Trigonal MgHg3STe3 from first principles

MgHg3STe3 was modelled from MgCd3STe3 (R3m; itself made from CdTe by substitution) by replacing Cd by Hg.

How was it computed?
We optimised the atoms and lattice with plane-wave r2SCAN in VASP, keeping the symmetry. For comparison we relaxed it with PBEsol (Quantum ESPRESSO) and the machine-learned potential PET-OMat-S.

Computing times, on virtual CPUs of a shared Intel Xeon server
Method | k-points | One run
r2SCAN (VASP) | 6×6×6 | not given
PBEsol (Quantum ESPRESSO) | 6×6×6 | 2.2 min on 6 CPUs
rMGGAC (VASP) | 6×6×6 | not given
TPSSh (VASP) | 4×4×4 | not given
PET-OMat-S | n/a | under 1 s on 1 CPU
One run is the wall time to compute the 8-atom cell from scratch, at fixed geometry with those k-points, plus any analysis of its bands, orbitals and charges, which differs between methods.

The formation energy's elemental references include the S8 molecule.

Where are the atoms?
The crystal is trigonal (R3m). Its primitive cell in fractional coordinates:
a, b, c = 4.529, 4.529, 14.946 Å; α, β, γ = 98.71°, 90°, 120°
Mg 0.0012 0.0024 0.0036
S 0.813 0.6259 0.4389
Hg 0.7549 0.5099 0.2648
Hg 0.4944 0.9888 0.4832
Hg 0.2493 0.4987 0.748
Te 0.0645 0.129 0.1936
Te 0.559 0.118 0.677
Te 0.3136 0.6273 0.9409

Mg has 4 Te at 2.77 to 2.80 Å.

What is known of its stability?
At 0 K, PBEsol in the program VASP finds no imaginary vibration at the zone centre.

What does the calculation predict?
Property | r2SCAN | PBEsol | PET-OMat-S
Formation energy (eV/atom) | −0.375 | −0.276 | −0.303
Volume per atom (Å³) | 32.68 | 31.98 | 33.77
Bulk modulus (GPa) | n/a | n/a | 36

It has no band gap in r2SCAN. rMGGAC in the program VASP disagrees on the band gap, giving 0.37 eV. mBJ in the program VASP has no result, as it failed a test of convergence.